Crystal record: Yb4Se3S (Pm-3m)

Yb4Se3S was modelled from YbSe (Fm-3m) by replacing 25% of the Se by S in an ordered pattern.

Method
r2SCAN: meta-GGA DFT (our DFT code), gave the structure
HSEsol: hybrid DFT (our DFT code), at the r2SCAN geometry
PET-OMat-S: machine-learned potential, relaxed for itself

Computing times, on virtual CPUs of a shared Intel Xeon (Granite Rapids) server
Method | k-points | One run
r2SCAN (our DFT code) | 6×6×6 | 2 min on 1 CPU
r2SCAN+rVV10 (VASP) | 6×6×6 | not given
HSEsol (our DFT code) | 4×4×4 | 91 s on 4 CPUs
PET-OMat-S | n/a | under 1 s on 1 CPU
One run is the wall time to compute the 8-atom cell from scratch, at fixed geometry with those k-points, plus any analysis of its bands, orbitals and charges, which differs between methods.

The formation energy's elemental references include the S8 molecule.

Structure
The crystal is cubic (Pm-3m). Its primitive cell in JSON:
{"lattice_angstrom": [[0.0, -5.7614, 0.0], [-5.7614, 0.0, 0.0], [0.0, 0.0, -5.7614]], "species": ["S", "Se", "Se", "Se", "Yb", "Yb", "Yb", "Yb"], "fractional": [[0.0, 0.0, 0.0], [0.0, 0.5, 0.5], [0.5, 0.0, 0.5], [0.5, 0.5, 0.0], [0.5, 0.5, 0.5], [0.5, 0.0, 0.0], [0.0, 0.5, 0.0], [0.0, 0.0, 0.5]]}

Properties
Method | Band gap (eV) | Formation energy (eV/atom) | Volume per atom (Å³) | Bulk modulus (GPa)
r2SCAN | 0.00 | −2.304 | 23.91 | 58
HSEsol | 0.79 | n/a | n/a | n/a
PET-OMat-S | n/a | −1.691 | 21.86 | 88

It has no band gap in r2SCAN. r2SCAN+rVV10 in the program VASP disagrees on the band gap, giving 2.27 eV.

Stability
At 0 K, r2SCAN finds no imaginary vibration at the zone centre. Its r2SCAN energy of mixing from YbSe and YbS in the Fm-3m structure is +16 meV/atom.